Crystal record: PdAuNi2Sn8 (I4/mmm)

This crystal was derived from PdNiSn4 (P4/mmm) by replacing 50% of the Pd by Au in an ordered pattern.

We optimised the atoms and lattice with plane-wave r2SCAN in our DFT code, keeping the symmetry. For comparison we relaxed it with the hybrid HSE06 (our DFT code), PBEsol (our DFT code) and the machine-learned potential PET-OMat-S.

Computing times, on virtual CPUs of a shared AMD EPYC server
Method | k-points | One run
r2SCAN (our DFT code) | 6×6×6 | 79 s on 1 CPU
PBEsol (our DFT code) | 6×6×6 | 56 s on 1 CPU
SCAN (VASP) | 6×6×6 | not given
TM (VASP) | 6×6×6 | not given
HSE06 (our DFT code) | 6×6×6 | 53 s on 12 CPUs
PET-OMat-S | n/a | under 1 s on 1 CPU
One run is the wall time to compute the 12-atom cell from scratch, at fixed geometry with those k-points, plus any analysis of its bands, orbitals and charges, which differs between methods.

The properties listed below are for a state with no moment on Ni. HSE06 tends to make a metal's bands too wide and its moments too large, so a GGA is often nearer to measurement. The density of states is a broadened average over interpolated bands, and can be 20% or more from the value at the Fermi level itself.

Property | Method and value
Formation energy (eV/atom) | r2SCAN gives −0.144, HSE06 gives −0.202, PBEsol gives −0.247, PET-OMat-S gives −0.190
Volume per atom (Å³) | r2SCAN gives 21.99, HSE06 gives 21.90, PBEsol gives 21.65, PET-OMat-S gives 22.88
Bulk modulus (GPa) | HSE06 gives 88, PBEsol gives 91, PET-OMat-S gives 70
Density of states within 0.4 eV of E_F (states/eV per atom) | r2SCAN gives 0.39, HSE06 gives 0.34, PBEsol gives 0.43
Shear modulus (GPa) | HSE06 gives 27, PET-OMat-S gives 9
Debye temperature from elasticity (K) | HSE06 gives 211, PET-OMat-S gives 122

It has no band gap in r2SCAN. It has none in HSE06 either.

At 0 K, r2SCAN finds no imaginary vibration at the zone centre.

The crystal is tetragonal (I4/mmm). Its primitive cell in fractional coordinates:
a, b, c = 6.362, 6.362, 7.922 Å; α, β, γ = 113.68°, 113.68°, 90°
Ni 0 0 0
Ni 0.5 0.5 0
Au 0.25 0.75 0.5
Pd 0.75 0.25 0.5
Sn 0.372 0.872 0.2372
Sn 0.8652 0.3652 0.2372
Sn 0.6348 0.1348 0.7628
Sn 0.128 0.628 0.7628
Sn 0.8652 0.872 0.2372
Sn 0.372 0.3652 0.2372
Sn 0.128 0.1348 0.7628
Sn 0.6348 0.628 0.7628